Relaxed structures: Cs2NaCoF6

In Cs2NaCoF6, one Na atom in 4 was replaced by Mg, Ca or Sr. All runs used one cell of 40 atoms, in which the atoms and the lattice relaxed.

Cs2NaCoF6 (R-3m), spin-polarized, relaxed in r2SCAN:
{"group": "R-3m", "cell": {"a": 6.257, "c": 30.014}, "sites": [["Co", "3a", 0, 0, 0], ["Co", "3b", 0, 0, 0.5], ["Cs", "6c", 0, 0, 0.1273], ["Cs", "6c", 0, 0, 0.2827], ["F", "18h", 0.0358, 0.5179, 0.7024], ["F", "18h", 0.0466, 0.5233, 0.1288], ["Na", "6c", 0, 0, 0.4039]]}

Cs2NaCoF6 (R-3m), spin-polarized, relaxed in r2SCAN+rVV10:
{"group": "R-3m", "cell": {"a": 6.192, "c": 29.791}, "sites": [["Co", "3a", 0, 0, 0], ["Co", "3b", 0, 0, 0.5], ["Cs", "6c", 0, 0, 0.1272], ["Cs", "6c", 0, 0, 0.2829], ["F", "18h", 0.0344, 0.5172, 0.7026], ["F", "18h", 0.0438, 0.5219, 0.1287], ["Na", "6c", 0, 0, 0.4041]]}

Mg substituting for Na in Cs2NaCoF6 (R-3m), 1 in 4, spin-polarized, relaxed in r2SCAN:
40
Lattice="-6.2088 0 0 3.1044 -5.377 0 -3.1044 -1.7923 19.9305" pbc="T T T"
F -3.104 -3.767 1.051
F -4.815 -0.805 1.051
F -1.394 -0.805 1.051
Cs 0 -3.585 1.496
Na -3.104 -1.792 2.132
Cs -3.104 -5.377 3.806
F 0 -5.614 3.874
F -4.451 -2.57 3.874
F -1.758 -2.57 3.874
Co -3.104 -1.792 5.009
Cs 0 -3.585 6.196
F -3.104 -3.345 6.159
F -4.449 -1.016 6.159
F -1.759 -1.016 6.159
Na -3.104 -1.792 7.889
Cs -3.104 -5.377 8.438
F 0 -5.204 9.015
F -4.807 -2.775 9.015
F -1.402 -2.775 9.015
Co -6.209 -3.585 10.058
F -4.654 -4.482 11.195
F -1.555 -4.482 11.195
F -6.209 -1.789 11.195
Cs -3.104 -1.792 11.393
Mg -3.104 -5.377 12.144
F -4.389 -6.118 13.575
F -1.82 -6.118 13.575
F -3.104 -3.894 13.575
Cs -6.209 -3.585 13.777
Co -3.104 -5.377 14.916
F -4.462 -4.593 16.019
F -1.746 -4.593 16.019
F -6.209 -1.568 16.019
Cs -3.104 -1.792 16.095
Na -3.104 -5.377 17.779
Cs -6.209 -3.585 18.446
F -4.821 -6.368 18.811
F -1.388 -6.368 18.811
F -3.104 -3.395 18.811
Co -3.104 -1.792 19.906

Mg substituting for Na in Cs2NaCoF6 (R-3m), 1 in 4, spin-polarized, relaxed in PBEsol:
40
Lattice="-6.1766 0 0 3.0883 -5.3491 0 -3.0883 -1.783 19.9747" pbc="T T T"
F -3.088 -3.743 1.057
F -4.786 -0.803 1.057
F -1.391 -0.803 1.057
Cs 0 -3.566 1.488
Na -3.088 -1.783 2.157
Cs -3.088 -5.349 3.823
F 0 -5.571 3.889
F -4.44 -2.563 3.889
F -1.737 -2.563 3.889
Co -3.088 -1.783 5.029
Cs 0 -3.566 6.189
F -3.088 -3.343 6.184
F -4.439 -1.003 6.184
F -1.737 -1.003 6.184
Na -3.088 -1.783 7.898
Cs -3.088 -5.349 8.459
F 0 -5.178 9.047
F -4.78 -2.76 9.047
F -1.396 -2.76 9.047
Co -6.177 -3.566 10.088
F -4.635 -4.456 11.216
F -1.541 -4.456 11.216
F -6.177 -1.786 11.216
Cs -3.088 -1.783 11.417
Mg -3.088 -5.349 12.174
F -4.378 -6.094 13.598
F -1.798 -6.094 13.598
F -3.088 -3.86 13.598
Cs -6.177 -3.566 13.803
Co -3.088 -5.349 14.935
F -4.449 -4.564 16.036
F -1.728 -4.564 16.036
F -6.177 -1.571 16.036
Cs -3.088 -1.783 16.149
Na -3.088 -5.349 17.797
Cs -6.177 -3.566 18.517
F -4.792 -6.333 18.842
F -1.384 -6.333 18.842
F -3.088 -3.382 18.842
Co -3.088 -1.783 19.949

Mg substituting for Na in Cs2NaCoF6 (R-3m), 1 in 4, spin-polarized, relaxed in r2SCAN+rVV10:
40
Lattice="-6.1565 0 0 3.0783 -5.3317 0 -3.0783 -1.7772 19.7772" pbc="T T T"
F -3.078 -3.727 1.049
F -4.767 -0.802 1.049
F -1.39 -0.802 1.049
Cs 0 -3.554 1.485
Na -3.078 -1.777 2.116
F 0 -5.554 3.836
Cs -3.078 -5.332 3.771
F -4.425 -2.555 3.836
F -1.731 -2.555 3.836
Co -3.078 -1.777 4.966
F -3.078 -3.33 6.112
F -4.423 -1.001 6.112
F -1.734 -1.001 6.112
Cs 0 -3.554 6.156
Na -3.078 -1.777 7.82
Cs -3.078 -5.332 8.375
F 0 -5.169 8.934
F -4.759 -2.747 8.934
F -1.398 -2.747 8.934
Co -6.157 -3.554 9.979
F -4.617 -4.444 11.106
F -1.54 -4.444 11.106
F -6.157 -1.776 11.106
Cs -3.078 -1.777 11.3
Mg -3.078 -5.332 12.053
F -4.363 -6.074 13.474
F -1.793 -6.074 13.474
F -3.078 -3.848 13.474
Cs -6.157 -3.554 13.674
Co -3.078 -5.332 14.811
F -4.437 -4.547 15.911
F -1.72 -4.547 15.911
F -6.157 -1.568 15.911
Cs -3.078 -1.777 15.967
Na -3.078 -5.332 17.644
Cs -6.157 -3.554 18.304
F -4.774 -6.31 18.663
F -1.383 -6.31 18.663
F -3.078 -3.374 18.663
Co -3.078 -1.777 19.754

Sr substituting for Na in Cs2NaCoF6 (R-3m), 1 in 4, spin-polarized, relaxed in r2SCAN:
40
Lattice="-6.2852 0 0 3.1426 -5.4432 0 -3.1426 -1.8144 20.4599" pbc="T T T"
Co -3.143 -5.443 0.046
F -3.143 -3.828 1.118
F -4.887 -0.807 1.118
F -1.399 -0.807 1.118
Cs 0 -3.629 1.566
Na -3.143 -1.814 2.159
F 0 -5.699 3.904
Cs -3.143 -5.443 3.855
F -4.492 -2.594 3.904
F -1.793 -2.594 3.904
Co -3.143 -1.814 5.033
Cs 0 -3.629 6.231
F -3.143 -3.374 6.173
F -4.493 -1.035 6.173
F -1.792 -1.035 6.173
Na -3.143 -1.814 7.899
Cs -3.143 -5.443 8.454
F 0 -5.298 9.022
F -4.84 -2.794 9.022
F -1.445 -2.794 9.022
Co 0 -3.629 10.072
F -4.89 -4.434 11.304
F -1.396 -4.434 11.304
F -6.285 -2.017 11.304
Cs -3.143 -1.814 11.361
Sr -3.143 -5.443 12.468
F -4.503 -6.228 14.323
F -1.783 -6.228 14.323
F -3.143 -3.873 14.323
Cs -6.285 -3.629 14.372
Co -3.143 -5.443 15.555
F -4.506 -4.656 16.65
F -1.779 -4.656 16.65
Cs -3.143 -1.814 16.703
F -6.285 -1.574 16.65
Na -3.143 -5.443 18.414
Cs -6.285 -3.629 19.03
F -4.889 -6.451 19.424
F -1.396 -6.451 19.424
F -3.143 -3.427 19.424

Sr substituting for Na in Cs2NaCoF6 (R-3m), 1 in 4, spin-polarized, relaxed in PBEsol:
40
Lattice="-6.2474 0 0 3.1237 -5.4104 0 -3.1237 -1.8035 20.4979" pbc="T T T"
Co -3.124 -5.41 0.041
F -3.124 -3.798 1.123
F -4.851 -0.806 1.123
F -1.396 -0.806 1.123
Cs 0 -3.607 1.542
Na -3.124 -1.803 2.188
F 0 -5.646 3.923
Cs -3.124 -5.41 3.853
F -4.481 -2.587 3.923
F -1.766 -2.587 3.923
Co -3.124 -1.803 5.054
Cs 0 -3.607 6.182
F -3.124 -3.372 6.211
F -4.482 -1.019 6.211
F -1.765 -1.019 6.211
Na -3.124 -1.803 7.906
Cs -3.124 -5.41 8.418
F 0 -5.249 9.071
F -4.825 -2.786 9.071
F -1.422 -2.786 9.071
Co 0 -3.607 10.114
F -4.863 -4.406 11.327
F -1.384 -4.406 11.327
F -6.247 -2.008 11.327
Cs -3.124 -1.803 11.388
Sr -3.124 -5.41 12.513
F -4.491 -6.2 14.319
F -1.757 -6.2 14.319
F -3.124 -3.832 14.319
Cs -6.247 -3.607 14.462
Co -3.124 -5.41 15.56
F -4.491 -4.621 16.657
F -1.756 -4.621 16.657
Cs -3.124 -1.803 16.744
F -6.247 -1.579 16.657
Na -3.124 -5.41 18.417
Cs -6.247 -3.607 19.1
F -4.854 -6.41 19.445
F -1.393 -6.41 19.445
F -3.124 -3.412 19.445

Sr substituting for Na in Cs2NaCoF6 (R-3m), 1 in 4, spin-polarized, relaxed in r2SCAN+rVV10:
40
Lattice="-6.2303 0 0 3.1151 -5.3956 0 -3.1151 -1.7985 20.2918" pbc="T T T"
Co -3.115 -5.396 0.046
F -3.115 -3.786 1.115
F -4.836 -0.805 1.115
F -1.394 -0.805 1.115
Cs 0 -3.597 1.551
Na -3.115 -1.799 2.143
Cs -3.115 -5.396 3.82
F 0 -5.636 3.866
F -4.465 -2.578 3.866
F -1.766 -2.578 3.866
Co -3.115 -1.799 4.992
F -3.115 -3.358 6.127
F -4.465 -1.019 6.127
F -1.765 -1.019 6.127
Cs 0 -3.597 6.184
Na -3.115 -1.799 7.831
Cs -3.115 -5.396 8.394
F 0 -5.261 8.937
F -4.789 -2.765 8.937
F -1.441 -2.765 8.937
Co 0 -3.597 9.977
F -4.849 -4.395 11.209
F -1.382 -4.395 11.209
F -6.23 -2.002 11.209
Cs -3.115 -1.799 11.299
Sr -3.115 -5.396 12.368
F -4.48 -6.184 14.203
F -1.75 -6.184 14.203
F -3.115 -3.82 14.203
Cs -6.23 -3.597 14.239
Co -3.115 -5.396 15.43
F -4.479 -4.608 16.52
F -1.751 -4.608 16.52
F -6.23 -1.575 16.52
Cs -3.115 -1.799 16.571
Na -3.115 -5.396 18.26
Cs -6.23 -3.597 18.874
F -4.838 -6.391 19.26
F -1.392 -6.391 19.26
F -3.115 -3.406 19.26
